Relaxed structures: Hf2ZrTiO8

One point defect at a time was put into Hf2ZrTiO8: O vacancy (next to 1 Ti); O vacancy (next to 2 Hf and 1 Zr); O vacancy (next to 1 Hf and 2 Zr). The perfect cell has 24 atoms. Its lattice was held, and the atoms relaxed.

A neutral O vacancy (next to 1 Ti) in Hf2ZrTiO8 (Pm), 24-atom cell, relaxed in PBEsol (VASP):
23
Lattice="1.3359 -5.1528 3.3926 -1.3359 5.1528 3.3926 -6.2357 -5.1527 0" pbc="T T T"
O -6.403 -4.289 1.696
O -2.66 -4.252 1.696
Ti -5.384 -2.536 1.696
Hf -1.586 -2.505 1.696
O -3.515 -1.673 1.696
O -4.089 -6.079 3.224
O -1.528 -1.018 3.332
O -3.577 -8.482 3.433
Zr -2.128 -5.313 3.38
Hf -5.878 -5.208 3.416
O -0.991 -3.505 3.387
O -4.913 -3.329 3.352
Zr -3.464 -0.16 3.405
Hf -7.214 -0.055 3.369
O -2.327 1.648 3.398
O -0.192 -6.17 3.454
O -5.425 -0.926 3.561
O -5.786 -6.757 5.089
O -2.665 -4.278 5.089
O -6.388 -4.163 5.089
Hf -1.525 -2.522 5.089
Ti -5.365 -2.438 5.089
O -3.384 -1.644 5.089

A neutral O vacancy (next to 2 Hf and 1 Zr) in Hf2ZrTiO8 (Pm), 24-atom cell, relaxed in PBEsol (VASP):
23
Lattice="1.3359 -5.1528 3.3926 -1.3359 5.1528 3.3926 -6.2357 -5.1527 0" pbc="T T T"
O -2.574 -4.265 1.726
O -6.401 -4.223 1.686
Ti -5.394 -2.469 1.695
Hf -1.575 -2.5 1.713
O -3.471 -1.687 1.719
O 0.41 -1.651 1.721
O -3.575 -8.482 3.393
O -4.057 -6.077 3.393
O -0.218 -6.108 3.393
Zr -2.124 -5.321 3.393
Hf -5.88 -5.231 3.393
O -4.944 -3.33 3.393
O -1.537 -1.039 3.393
O -5.385 -0.908 3.393
Zr -3.435 -0.153 3.393
Hf -7.217 -0.076 3.393
O -2.346 1.675 3.393
O -2.574 -4.265 5.06
O -6.401 -4.223 5.1
Ti -5.394 -2.469 5.09
Hf -1.575 -2.5 5.072
O -3.471 -1.687 5.066
O 0.41 -1.651 5.065

A neutral O vacancy (next to 1 Hf and 2 Zr) in Hf2ZrTiO8 (Pm), 24-atom cell, relaxed in PBEsol (VASP):
23
Lattice="1.3359 -5.1528 3.3926 -1.3359 5.1528 3.3926 -6.2357 -5.1527 0" pbc="T T T"
O -6.401 -4.23 1.696
Ti -5.353 -2.502 1.696
Hf -1.537 -2.478 1.696
O -3.467 -1.763 1.696
O 0.399 -1.631 1.696
O -4.036 -6.055 3.303
O -3.57 -8.483 3.402
O -0.204 -6.144 3.361
Zr -2.099 -5.307 3.361
Hf -5.865 -5.229 3.393
O -1.086 -3.495 3.356
O -4.906 -3.33 3.383
O -1.54 -0.991 3.424
Zr -3.435 -0.154 3.425
Hf -7.201 -0.076 3.392
O -2.422 1.658 3.429
O -5.372 -0.902 3.483
O -5.784 -6.792 5.089
O -2.641 -4.297 5.089
O -6.357 -4.211 5.089
Hf -1.572 -2.507 5.089
Ti -5.396 -2.446 5.089
O -3.462 -1.659 5.089
